Relaxed structures: Cu

A uniaxial stress strained pure Cu along [110]. Positive strain is tensile. The atoms and the rest of the lattice relaxed, so that the only stress is the imposed one.

Cu (Fm-3m), relaxed in MS-PBEl (VASP):
{"group": "Fm-3m", "cell": {"a": 3.57}, "sites": [["Cu", "4a", 0, 0, 0]]}

Cu (Fm-3m), -1% uniaxial strain along [110], relaxed in r2SCAN (our DFT code):
{"group": "Immm", "cell": {"a": 2.504, "b": 2.526, "c": 3.608}, "sites": [["Cu", "2a", 0, 0, 0]]}

Cu (Fm-3m), -1% uniaxial strain along [110], relaxed in PBEsol (our DFT code):
{"group": "Immm", "cell": {"a": 2.495, "b": 2.516, "c": 3.596}, "sites": [["Cu", "2a", 0, 0, 0]]}

Cu (Fm-3m), -1% uniaxial strain along [110], relaxed in optB86b-vdW (VASP):
{"group": "Immm", "cell": {"a": 2.522, "b": 2.543, "c": 3.632}, "sites": [["Cu", "2a", 0, 0, 0]]}

Cu (Fm-3m), -1% uniaxial strain along [110], relaxed in MS-PBEl (VASP):
{"group": "Immm", "cell": {"a": 2.499, "b": 2.523, "c": 3.593}, "sites": [["Cu", "2a", 0, 0, 0]]}

Cu (Fm-3m), -1% uniaxial strain along [110], relaxed in r2SCAN+D3(BJ) (our DFT code):
{"group": "Immm", "cell": {"a": 2.484, "b": 2.504, "c": 3.58}, "sites": [["Cu", "2a", 0, 0, 0]]}

Cu (Fm-3m), -1% uniaxial strain along [110], relaxed in LDA (SIESTA):
{"group": "Immm", "cell": {"a": 2.458, "b": 2.481, "c": 3.54}, "sites": [["Cu", "2a", 0, 0, 0]]}

Cu (Fm-3m), +1% uniaxial strain along [110], relaxed in r2SCAN (our DFT code):
{"group": "Immm", "cell": {"a": 2.533, "b": 2.555, "c": 3.549}, "sites": [["Cu", "2a", 0, 0, 0]]}

Cu (Fm-3m), +1% uniaxial strain along [110], relaxed in PBEsol (our DFT code):
{"group": "Immm", "cell": {"a": 2.524, "b": 2.545, "c": 3.534}, "sites": [["Cu", "2a", 0, 0, 0]]}

Cu (Fm-3m), +1% uniaxial strain along [110], relaxed in optB86b-vdW (VASP):
{"group": "Immm", "cell": {"a": 2.55, "b": 2.573, "c": 3.574}, "sites": [["Cu", "2a", 0, 0, 0]]}

Cu (Fm-3m), +1% uniaxial strain along [110], relaxed in MS-PBEl (VASP):
{"group": "Immm", "cell": {"a": 2.516, "b": 2.55, "c": 3.564}, "sites": [["Cu", "2a", 0, 0, 0]]}

Cu (Fm-3m), +1% uniaxial strain along [110], relaxed in r2SCAN+D3(BJ) (our DFT code):
{"group": "Immm", "cell": {"a": 2.513, "b": 2.534, "c": 3.518}, "sites": [["Cu", "2a", 0, 0, 0]]}

Cu (Fm-3m), +1% uniaxial strain along [110], relaxed in LDA (SIESTA):
{"group": "Immm", "cell": {"a": 2.486, "b": 2.508, "c": 3.484}, "sites": [["Cu", "2a", 0, 0, 0]]}

Cu (Fm-3m), +2% uniaxial strain along [110], relaxed in r2SCAN (our DFT code):
{"group": "Immm", "cell": {"a": 2.537, "b": 2.58, "c": 3.517}, "sites": [["Cu", "2a", 0, 0, 0]]}

Cu (Fm-3m), +2% uniaxial strain along [110], relaxed in PBEsol (our DFT code):
{"group": "Immm", "cell": {"a": 2.528, "b": 2.571, "c": 3.503}, "sites": [["Cu", "2a", 0, 0, 0]]}

Cu (Fm-3m), +2% uniaxial strain along [110], relaxed in optB86b-vdW (VASP):
{"group": "Immm", "cell": {"a": 2.554, "b": 2.598, "c": 3.544}, "sites": [["Cu", "2a", 0, 0, 0]]}

Cu (Fm-3m), +2% uniaxial strain along [110], relaxed in r2SCAN+D3(BJ) (our DFT code):
{"group": "Immm", "cell": {"a": 2.518, "b": 2.559, "c": 3.486}, "sites": [["Cu", "2a", 0, 0, 0]]}

Cu (Fm-3m), +2% uniaxial strain along [110], relaxed in LDA (SIESTA):
{"group": "Immm", "cell": {"a": 2.492, "b": 2.533, "c": 3.452}, "sites": [["Cu", "2a", 0, 0, 0]]}

Cu (Fm-3m), +2% uniaxial strain along [110], other dimensions held, relaxed in r2SCAN (our DFT code):
{"group": "Immm", "cell": {"a": 2.53, "b": 2.58, "c": 3.577}, "sites": [["Cu", "2a", 0, 0, 0]]}

Cu (Fm-3m), +2% uniaxial strain along [110], other dimensions held, relaxed in PBEsol (our DFT code):
{"group": "Immm", "cell": {"a": 2.52, "b": 2.571, "c": 3.564}, "sites": [["Cu", "2a", 0, 0, 0]]}

Cu (Fm-3m), +2% uniaxial strain along [110], other dimensions held, relaxed in optB86b-vdW (VASP):
{"group": "Immm", "cell": {"a": 2.547, "b": 2.598, "c": 3.602}, "sites": [["Cu", "2a", 0, 0, 0]]}

Cu (Fm-3m), +2% uniaxial strain along [110], other dimensions held, relaxed in MS-PBEl (VASP):
{"group": "Immm", "cell": {"a": 2.524, "b": 2.575, "c": 3.57}, "sites": [["Cu", "2a", 0, 0, 0]]}

Cu (Fm-3m), +2% uniaxial strain along [110], other dimensions held, relaxed in r2SCAN+D3(BJ) (our DFT code):
{"group": "Immm", "cell": {"a": 2.509, "b": 2.559, "c": 3.548}, "sites": [["Cu", "2a", 0, 0, 0]]}

Cu (Fm-3m), +2% uniaxial strain along [110], other dimensions held, relaxed in LDA (SIESTA):
{"group": "Immm", "cell": {"a": 2.483, "b": 2.533, "c": 3.512}, "sites": [["Cu", "2a", 0, 0, 0]]}
